Relaxed structures: O

In pure O at 6 GPa, every O atom was replaced by S or Se. Each began in the structure of O, and the atoms and the lattice relaxed at 6 GPa within its symmetry.

O (C2/m), at 6 GPa, relaxed in optB88-vdW (VASP):
{"group": "C2/m", "cell": {"a": 7.788, "b": 5.631, "c": 3.866, "beta": 114.73}, "sites": [["O", "4i", 0.1623, 0, 0.3345], ["O", "4i", 0.232, 0, 0.6857], ["O", "8j", 0.0347, 0.2642, 0.6753]]}

O (C2/m), at 6 GPa, relaxed in vdW-DF2 (VASP):
{"group": "C2/m", "cell": {"a": 7.931, "b": 5.782, "c": 3.92, "beta": 114.85}, "sites": [["O", "4i", 0.164, 0, 0.3365], ["O", "4i", 0.2332, 0, 0.6862], ["O", "8j", 0.0343, 0.2655, 0.6746]]}

O (C2/m), at 6 GPa, relaxed in r2SCAN+D3(BJ) (VASP):
{"group": "C2/m", "cell": {"a": 7.746, "b": 5.589, "c": 3.846, "beta": 114.77}, "sites": [["O", "4i", 0.1609, 0, 0.3352], ["O", "4i", 0.2303, 0, 0.6844], ["O", "8j", 0.0345, 0.2625, 0.6743]]}

O (C2/m), at 6 GPa, relaxed in LDA (SIESTA):
{"group": "C2/m", "cell": {"a": 7.56, "b": 5.436, "c": 3.755, "beta": 114.15}, "sites": [["O", "4i", 0.1626, 0, 0.3293], ["O", "4i", 0.2325, 0, 0.6847], ["O", "8j", 0.0348, 0.2651, 0.6774]]}

S (C2/m), at 6 GPa, relaxed in rev-vdW-DF2 (Quantum ESPRESSO):
{"group": "C2/m", "cell": {"a": 6.287, "b": 10.368, "c": 4.839, "beta": 109.41}, "sites": [["S", "4i", 0.1838, 0, 0.296], ["S", "4i", 0.211, 0.5, 0.2899], ["S", "8j", 0.0537, 0.2766, 0.7072]]}

S (C2/m), at 6 GPa, relaxed in vdW-DF2 (VASP):
{"group": "C2/m", "cell": {"a": 6.845, "b": 10.526, "c": 4.994, "beta": 110.59}, "sites": [["S", "4i", 0.1828, 0, 0.2991], ["S", "4i", 0.2134, 0.5, 0.2949], ["S", "8j", 0.0527, 0.2844, 0.7034]]}

S (C2/m), at 6 GPa, relaxed in LDA (SIESTA):
{"group": "C2/m", "cell": {"a": 6.159, "b": 10.182, "c": 4.736, "beta": 109.51}, "sites": [["S", "4i", 0.182, 0, 0.2912], ["S", "4i", 0.2099, 0.5, 0.2839], ["S", "8j", 0.0553, 0.2743, 0.7127]]}

Se (C2/m), at 6 GPa, relaxed in rev-vdW-DF2 (Quantum ESPRESSO) (doubtful):
{"group": "C2/m", "cell": {"a": 8.471, "b": 8.226, "c": 5.274, "beta": 113.6}, "sites": [["Se", "4i", 0.1905, 0, 0.2616], ["Se", "4i", 0.1907, 0.5, 0.2619], ["Se", "8j", 0.0594, 0.2499, 0.7383]]}

Se (C2/m), at 6 GPa, relaxed in optB88-vdW (VASP):
{"group": "C2/m", "cell": {"a": 4.261, "b": 4.186, "c": 5.334, "beta": 113.35}, "sites": [["Se", "4i", 0.1177, 0.5, 0.737]]}
